Relaxed structures: IrCuAl2

The amount of Pb in IrCuAl2 was varied, by putting it in place of one Ir atom in cells of 32 and 16 atoms. In each cell the atoms and the lattice relaxed.

Pb substituting for Ir in IrCuAl2 (Cmme), 12.5% Pb, relaxed in r2SCAN (VASP):
{"group": "Fmm2", "cell": {"a": 10.483, "b": 15.827, "c": 10.698}, "sites": [["Al", "4a", 0, 0, 0.2441], ["Al", "4a", 0, 0, 0.7117], ["Al", "8b", 0.25, 0.25, 0.2129], ["Al", "8c", 0, 0.2469, 0.0329], ["Al", "8d", 0.2309, 0, 0.5353], ["Al", "16e", 0.1247, 0.1257, 0.377], ["Al", "16e", 0.1303, 0.1284, 0.8623], ["Cu", "16e", 0.1221, 0.1276, 0.6233], ["Cu", "16e", 0.131, 0.125, 0.1302], ["Ir", "4a", 0, 0, 0.4751], ["Ir", "8b", 0.25, 0.25, 0.4696], ["Ir", "8c", 0, 0.248, 0.2768], ["Ir", "8d", 0.2486, 0, 0.2749], ["Pb", "4a", 0, 0, 0.993]]}

Pb substituting for Ir in IrCuAl2 (Cmme), 12.5% Pb, relaxed in PBEsol (VASP):
{"group": "Fmm2", "cell": {"a": 10.475, "b": 15.805, "c": 10.695}, "sites": [["Al", "4a", 0, 0, 0.2432], ["Al", "4a", 0, 0, 0.7109], ["Al", "8b", 0.25, 0.25, 0.2128], ["Al", "8c", 0, 0.2464, 0.0329], ["Al", "8d", 0.2312, 0, 0.5359], ["Al", "16e", 0.1246, 0.1259, 0.3772], ["Al", "16e", 0.1303, 0.1288, 0.8623], ["Cu", "16e", 0.122, 0.1278, 0.6231], ["Cu", "16e", 0.1311, 0.1248, 0.1305], ["Ir", "4a", 0, 0, 0.4749], ["Ir", "8b", 0.25, 0.25, 0.4704], ["Ir", "8c", 0, 0.2478, 0.276], ["Ir", "8d", 0.2489, 0, 0.2753], ["Pb", "4a", 0, 0, 0.992]]}

Pb substituting for Ir in IrCuAl2 (Cmme), 25% Pb, relaxed in r2SCAN (VASP):
16
Lattice="5.4599 0 0 -2.7299 -3.8655 -5.4498 2.7299 3.8655 -5.4498" pbc="T T T"
Al 1.321 -0.106 -8.082
Al 4.138 -0.106 -8.082
Ir 5.46 1.933 -7.083
Ir 2.73 -1.933 -6.91
Al 0 -1.933 -6.71
Al 2.73 1.933 -6.461
Cu 1.391 0.038 -5.487
Cu 4.069 0.038 -5.487
Cu 4.069 3.828 -5.487
Cu 6.851 3.828 -5.487
Al 2.73 -1.933 -4.356
Al 5.46 1.933 -4.399
Pb 0 -1.933 -4.001
Ir 2.73 1.933 -3.903
Al 1.408 0.106 -2.632
Al 4.051 0.106 -2.632

Pb substituting for Ir in IrCuAl2 (Cmme), 25% Pb, relaxed in PBEsol (VASP):
16
Lattice="5.4382 0 0 -2.7191 -3.8624 -5.4643 2.7191 3.8624 -5.4643" pbc="T T T"
Al 1.32 -0.122 -8.103
Al 4.118 -0.122 -8.103
Ir 5.438 1.931 -7.121
Ir 2.719 -1.931 -6.898
Al 0 -1.931 -6.706
Al 2.719 1.931 -6.473
Cu 1.38 0.037 -5.505
Cu 4.058 0.037 -5.505
Cu 4.058 3.825 -5.505
Cu 6.818 3.825 -5.505
Al 2.719 -1.931 -4.367
Al 5.438 1.931 -4.446
Pb 0 -1.931 -3.992
Ir 2.719 1.931 -3.922
Al 1.399 0.122 -2.638
Al 4.04 0.122 -2.638
